Hexagonal LaLi2Al3 from first principles

LaLi2Al3 was derived from LaPd2Al3 (P6/mmm) by replacing Pd by Li.

VASP relaxed the cell in PBEsol, with PBE PAW potentials (Li_sv, Al, La), a 520 eV cutoff, Gaussian smearing of 0.1 eV. A copy was also relaxed with the machine-learned potential MACE-MPA-0.

Computing times, on virtual CPUs of a shared server
Method | k-points | One run
PBEsol (VASP) | 8×8×9 | 74 s on 1 CPU
MACE-MPA-0 | n/a | under 1 s on 1 CPU
One run is the wall time to compute the 6-atom cell from scratch, at fixed geometry with those k-points, plus any analysis of its bands, orbitals and charges, which differs between methods.

The density of states is a broadened average over interpolated bands, and can be 20% or more from the value at the Fermi level itself. PBEsol: This metal's shear constants change too much with the k-mesh or smearing to give.

Hexagonal, P6/mmm (No. 191), with a = 5.500 Å, c = 4.353 Å
Al 3g (0, 1/2, 1/2)
Li 2c (1/3, 2/3, 0)
La 1a (0, 0, 0)

At 0 K, PBEsol finds no imaginary vibration at the zone centre.

Property | Method and value
Formation energy (eV/atom) | PBEsol gives −0.294, MACE-MPA-0 gives −0.306
Volume per atom (Å³) | PBEsol gives 19.01, MACE-MPA-0 gives 19.42
Bulk modulus (GPa) | PBEsol gives 57, MACE-MPA-0 gives 54
Density of states at E_F (states/eV per atom) | PBEsol gives 0.39
Highest phonon at Γ (cm⁻¹) | PBEsol gives 492, MACE-MPA-0 gives 468

It has no band gap in PBEsol, and the states at the Fermi level are mainly La d and Al p.